Crystal record: TiVSi2 (Pmn21)

This crystal was built from TiMoSi2 (Pmn21; itself made from TiSi by substitution) by replacing Mo by V.

How was it computed?
Structure relaxed by r2SCAN in our DFT code. Also run on that structure: LDA (Quantum ESPRESSO). Relaxed separately: PBEsol (our DFT code).

Computing times, on virtual CPUs of a shared AMD EPYC server
Method | k-points | One run
r2SCAN (our DFT code) | 9×6×7 | 53 s on 1 CPU
PBEsol (our DFT code) | 9×6×7 | 35 s on 1 CPU
LDA (Quantum ESPRESSO) | 9×6×7 | not given
One run is the wall time to compute the 8-atom cell from scratch, at fixed geometry with those k-points, plus any analysis of its bands, orbitals and charges, which differs between methods.

The density of states is a broadened average over interpolated bands, and can be 20% or more from the value at the Fermi level itself.

Where are the atoms?
The crystal is orthorhombic (Pmn21). Its primitive cell in extended XYZ format, in Å:
8
Lattice="3.6215 0 0 0 6.2587 0 0 0 4.8798" pbc="T T T"
Si 0 1.36 4.172
Si 1.811 1.915 0.718
Si 1.811 4.899 1.732
Si 0 4.344 3.158
Ti 0 0.461 1.798
Ti 1.811 5.798 4.238
V 1.811 2.66 3.072
V 0 3.599 0.632

What does the calculation predict?
Property | Method and value
Formation energy (eV/atom) | r2SCAN gives −0.607, PBEsol gives −0.660
Volume per atom (Å³) | r2SCAN gives 13.83, PBEsol gives 13.65
Bulk modulus (GPa) | PBEsol gives 172
Density of states at E_F (states/eV per atom) | r2SCAN gives 0.60, PBEsol gives 0.65, LDA gives 0.66
Shear modulus (GPa) | PBEsol gives 106
Debye temperature from elasticity (K) | PBEsol gives 655
Highest phonon at Γ (cm⁻¹) | PBEsol gives 480

It has no band gap in r2SCAN, and the states at the Fermi level are mainly V d and Ti d.